Relaxed structures: CsRb2Ag3Bi2

In CsRb2Ag3Bi2, one Ag atom in 12 was replaced by Zn, Pt or Hg. All runs used one cell of 32 atoms, in which the atoms and the lattice relaxed.

CsRb2Ag3Bi2 (R-3m), relaxed in PBEsol:
{"group": "R-3m", "cell": {"a": 6.409, "c": 23.296}, "sites": [["Ag", "9d", 0, 0.5, 0.5], ["Bi", "6c", 0, 0, 0.2551], ["Cs", "3a", 0, 0, 0], ["Rb", "6c", 0, 0, 0.416]]}

CsRb2Ag3Bi2 (R-3m), relaxed in r2SCAN+D3(BJ)-ATM:
{"group": "R-3m", "cell": {"a": 6.449, "c": 23.432}, "sites": [["Ag", "9d", 0, 0.5, 0.5], ["Bi", "6c", 0, 0, 0.2552], ["Cs", "3a", 0, 0, 0], ["Rb", "6c", 0, 0, 0.4155]]}

Zn substituting for Ag in CsRb2Ag3Bi2 (R-3m), 1 in 12, relaxed in r2SCAN:
{"group": "C2/m", "cell": {"a": 17.49, "b": 13.091, "c": 10.846, "beta": 110.98}, "sites": [["Ag", "2a", 0, 0, 0], ["Ag", "4f", 0.25, 0.25, 0.5], ["Ag", "8j", 0.1261, 0.1264, 0.253], ["Ag", "8j", 0.1264, 0.374, 0.2456], ["Bi", "4i", 0.0018, 0, 0.7437], ["Bi", "4i", 0.0046, 0.5, 0.7581], ["Bi", "8j", 0.2446, 0.2506, 0.7542], ["Cs", "4h", 0, 0.2467, 0.5], ["Cs", "4i", 0.2473, 0, 0.0009], ["Rb", "4i", 0.1657, 0, 0.5874], ["Rb", "4i", 0.167, 0.5, 0.5809], ["Rb", "8j", 0.0848, 0.2456, 0.9152], ["Zn", "2b", 0, 0.5, 0]]}

Zn substituting for Ag in CsRb2Ag3Bi2 (R-3m), 1 in 12, relaxed in PBEsol:
{"group": "C2/m", "cell": {"a": 17.234, "b": 12.859, "c": 10.686, "beta": 111.26}, "sites": [["Ag", "2a", 0, 0, 0], ["Ag", "4f", 0.25, 0.25, 0.5], ["Ag", "8j", 0.126, 0.1256, 0.2521], ["Ag", "8j", 0.1261, 0.3753, 0.2449], ["Bi", "4i", 0.0034, 0, 0.7428], ["Bi", "4i", 0.0064, 0.5, 0.7558], ["Bi", "8j", 0.244, 0.2503, 0.7554], ["Cs", "4h", 0, 0.2468, 0.5], ["Cs", "4i", 0.2472, 0, 0.0012], ["Rb", "4i", 0.1662, 0, 0.5865], ["Rb", "4i", 0.1674, 0.5, 0.5802], ["Rb", "8j", 0.0842, 0.2458, 0.9155], ["Zn", "2b", 0, 0.5, 0]]}

Zn substituting for Ag in CsRb2Ag3Bi2 (R-3m), 1 in 12, relaxed in r2SCAN+D3(BJ)-ATM:
{"group": "C2/m", "cell": {"a": 17.332, "b": 12.946, "c": 10.735, "beta": 111.12}, "sites": [["Ag", "2a", 0, 0, 0], ["Ag", "4f", 0.25, 0.25, 0.5], ["Ag", "8j", 0.1263, 0.1254, 0.2527], ["Ag", "8j", 0.1263, 0.3762, 0.2434], ["Bi", "4i", 0.0033, 0, 0.7423], ["Bi", "4i", 0.0068, 0.5, 0.7567], ["Bi", "8j", 0.2441, 0.2503, 0.7557], ["Cs", "4h", 0, 0.2476, 0.5], ["Cs", "4i", 0.2473, 0, 0.0007], ["Rb", "4i", 0.1657, 0, 0.5872], ["Rb", "4i", 0.1666, 0.5, 0.5805], ["Rb", "8j", 0.0846, 0.2456, 0.9148], ["Zn", "2b", 0, 0.5, 0]]}

Zn substituting for Ag in CsRb2Ag3Bi2 (R-3m), 1 in 12, relaxed in HSE06:
{"group": "C2/m", "cell": {"a": 17.53, "b": 13.271, "c": 10.939, "beta": 110.41}, "sites": [["Ag", "2a", 0, 0, 0], ["Ag", "4f", 0.25, 0.25, 0.5], ["Ag", "8j", 0.1257, 0.3772, 0.2427], ["Ag", "8j", 0.1258, 0.1259, 0.252], ["Bi", "4i", 0.0016, 0, 0.7448], ["Bi", "4i", 0.0059, 0.5, 0.7584], ["Bi", "8j", 0.2465, 0.2494, 0.7537], ["Cs", "4h", 0, 0.2465, 0.5], ["Cs", "4i", 0.2481, 0, 0.0023], ["Rb", "4i", 0.1642, 0, 0.5884], ["Rb", "4i", 0.1661, 0.5, 0.5826], ["Rb", "8j", 0.0864, 0.2457, 0.914], ["Zn", "2b", 0, 0.5, 0]]}

Pt substituting for Ag in CsRb2Ag3Bi2 (R-3m), 1 in 12, spin-polarized, relaxed in r2SCAN:
{"group": "C2/m", "cell": {"a": 17.315, "b": 13.039, "c": 10.868, "beta": 110.51}, "sites": [["Ag", "2a", 0, 0, 0], ["Ag", "4f", 0.25, 0.25, 0.5], ["Ag", "8j", 0.123, 0.3851, 0.2199], ["Ag", "8j", 0.1263, 0.1239, 0.2517], ["Bi", "4i", 0.0042, 0, 0.7456], ["Bi", "4i", 0.0102, 0.5, 0.7572], ["Bi", "8j", 0.2455, 0.2492, 0.7527], ["Cs", "4h", 0, 0.2491, 0.5], ["Cs", "4i", 0.2494, 0, 0.001], ["Pt", "2b", 0, 0.5, 0], ["Rb", "4i", 0.1645, 0.5, 0.5745], ["Rb", "4i", 0.1651, 0, 0.5854], ["Rb", "8j", 0.0834, 0.2502, 0.9169]]}

Pt substituting for Ag in CsRb2Ag3Bi2 (R-3m), 1 in 12, spin-polarized, relaxed in PBEsol:
{"group": "C2/m", "cell": {"a": 17.06, "b": 12.822, "c": 10.7, "beta": 110.79}, "sites": [["Ag", "2a", 0, 0, 0], ["Ag", "4f", 0.25, 0.25, 0.5], ["Ag", "8j", 0.1229, 0.3837, 0.222], ["Ag", "8j", 0.1261, 0.1238, 0.2513], ["Bi", "4i", 0.0056, 0, 0.7444], ["Bi", "4i", 0.0104, 0.5, 0.7545], ["Bi", "8j", 0.2442, 0.2499, 0.7539], ["Cs", "4h", 0, 0.2489, 0.5], ["Cs", "4i", 0.25, 0, 0.0005], ["Pt", "2b", 0, 0.5, 0], ["Rb", "4i", 0.1642, 0.5, 0.5747], ["Rb", "4i", 0.1663, 0, 0.5849], ["Rb", "8j", 0.0827, 0.2505, 0.9169]]}

Pt substituting for Ag in CsRb2Ag3Bi2 (R-3m), 1 in 12, spin-polarized, relaxed in r2SCAN+D3(BJ)-ATM:
{"group": "C2/m", "cell": {"a": 17.182, "b": 12.879, "c": 10.768, "beta": 110.61}, "sites": [["Ag", "2a", 0, 0, 0], ["Ag", "4f", 0.25, 0.25, 0.5], ["Ag", "8j", 0.1233, 0.3836, 0.2226], ["Ag", "8j", 0.1261, 0.1244, 0.2516], ["Bi", "4i", 0.0054, 0, 0.7444], ["Bi", "4i", 0.0106, 0.5, 0.7554], ["Bi", "8j", 0.2438, 0.2499, 0.7536], ["Cs", "4h", 0, 0.2496, 0.5], ["Cs", "4i", 0.2494, 0, 0.0003], ["Pt", "2b", 0, 0.5, 0], ["Rb", "4i", 0.1641, 0.5, 0.5745], ["Rb", "4i", 0.1652, 0, 0.5848], ["Rb", "8j", 0.0835, 0.2502, 0.9174]]}

Pt substituting for Ag in CsRb2Ag3Bi2 (R-3m), 1 in 12, spin-polarized, relaxed in HSE06:
{"group": "C2/m", "cell": {"a": 17.501, "b": 13.157, "c": 10.915, "beta": 110.02}, "sites": [["Ag", "2a", 0, 0, 0], ["Ag", "4f", 0.25, 0.25, 0.5], ["Ag", "8j", 0.1253, 0.3851, 0.2279], ["Ag", "8j", 0.1259, 0.125, 0.2519], ["Bi", "4i", 0.0028, 0, 0.7456], ["Bi", "4i", 0.0085, 0.5, 0.7592], ["Bi", "8j", 0.2467, 0.2493, 0.7536], ["Cs", "4h", 0, 0.2492, 0.5], ["Cs", "4i", 0.2488, 0.5, 0.9985], ["Pt", "2b", 0, 0.5, 0], ["Rb", "4i", 0.1637, 0, 0.5872], ["Rb", "4i", 0.1646, 0.5, 0.5793], ["Rb", "8j", 0.0855, 0.2505, 0.9175]]}

Hg substituting for Ag in CsRb2Ag3Bi2 (R-3m), 1 in 12, relaxed in r2SCAN (doubtful: the k-mesh, or the interpolation on it, may be too coarse):
{"group": "C2/m", "cell": {"a": 17.462, "b": 13.033, "c": 10.952, "beta": 110.9}, "sites": [["Ag", "2a", 0, 0, 0], ["Ag", "4f", 0.25, 0.25, 0.5], ["Ag", "8j", 0.1204, 0.1288, 0.2454], ["Ag", "8j", 0.1226, 0.3774, 0.2656], ["Bi", "4i", 0.0034, 0.5, 0.7095], ["Bi", "4i", 0.0058, 0, 0.7486], ["Bi", "8j", 0.2485, 0.2559, 0.243], ["Cs", "4h", 0, 0.2481, 0.5], ["Cs", "4i", 0.2478, 0, 0.0018], ["Hg", "2b", 0, 0.5, 0], ["Rb", "4i", 0.1634, 0, 0.5825], ["Rb", "4i", 0.1777, 0.5, 0.5958], ["Rb", "8j", 0.0836, 0.2551, 0.9095]]}

Hg substituting for Ag in CsRb2Ag3Bi2 (R-3m), 1 in 12, relaxed in PBEsol (doubtful: the k-mesh, or the interpolation on it, may be too coarse):
{"group": "C2/m", "cell": {"a": 17.24, "b": 12.801, "c": 10.761, "beta": 111.03}, "sites": [["Ag", "2a", 0, 0, 0], ["Ag", "4f", 0.25, 0.25, 0.5], ["Ag", "8j", 0.1207, 0.1283, 0.2456], ["Ag", "8j", 0.1225, 0.377, 0.2637], ["Bi", "4i", 0.0039, 0.5, 0.7091], ["Bi", "4i", 0.0068, 0, 0.7469], ["Bi", "8j", 0.2496, 0.2555, 0.2415], ["Cs", "4h", 0, 0.2484, 0.5], ["Cs", "4i", 0.2474, 0, 0.0015], ["Hg", "2b", 0, 0.5, 0], ["Rb", "4i", 0.1642, 0, 0.582], ["Rb", "4i", 0.1777, 0.5, 0.5954], ["Rb", "8j", 0.0831, 0.2547, 0.9101]]}

Hg substituting for Ag in CsRb2Ag3Bi2 (R-3m), 1 in 12, relaxed in r2SCAN+D3(BJ)-ATM (doubtful: the k-mesh, or the interpolation on it, may be too coarse):
{"group": "C2/m", "cell": {"a": 17.308, "b": 12.9, "c": 10.845, "beta": 111.08}, "sites": [["Ag", "2a", 0, 0, 0], ["Ag", "4f", 0.25, 0.25, 0.5], ["Ag", "8j", 0.1204, 0.1288, 0.2454], ["Ag", "8j", 0.1225, 0.3773, 0.2649], ["Bi", "4i", 0.0042, 0.5, 0.7078], ["Bi", "4i", 0.0071, 0, 0.7475], ["Bi", "8j", 0.2497, 0.2559, 0.2417], ["Cs", "4h", 0, 0.247, 0.5], ["Cs", "4i", 0.2488, 0, 0.0025], ["Hg", "2b", 0, 0.5, 0], ["Rb", "4i", 0.1636, 0, 0.5825], ["Rb", "4i", 0.1784, 0.5, 0.596], ["Rb", "8j", 0.0836, 0.2553, 0.9093]]}

Hg substituting for Ag in CsRb2Ag3Bi2 (R-3m), 1 in 12, relaxed in HSE06 (doubtful: differences from other cells or methods may come from unequal k-meshes, smearings or other settings):
{"group": "C2/m", "cell": {"a": 17.55, "b": 13.247, "c": 11.003, "beta": 110.01}, "sites": [["Ag", "2a", 0, 0, 0], ["Ag", "4f", 0.25, 0.25, 0.5], ["Ag", "8j", 0.1232, 0.1272, 0.2487], ["Ag", "8j", 0.125, 0.3742, 0.2585], ["Bi", "4i", 0.0023, 0.5, 0.7322], ["Bi", "4i", 0.0033, 0, 0.7475], ["Bi", "8j", 0.2486, 0.248, 0.7543], ["Cs", "4h", 0, 0.2493, 0.5], ["Cs", "4i", 0.2475, 0, 0.9998], ["Hg", "2b", 0, 0.5, 0], ["Rb", "4i", 0.1628, 0, 0.5854], ["Rb", "4i", 0.1708, 0.5, 0.5908], ["Rb", "8j", 0.086, 0.2501, 0.912]]}
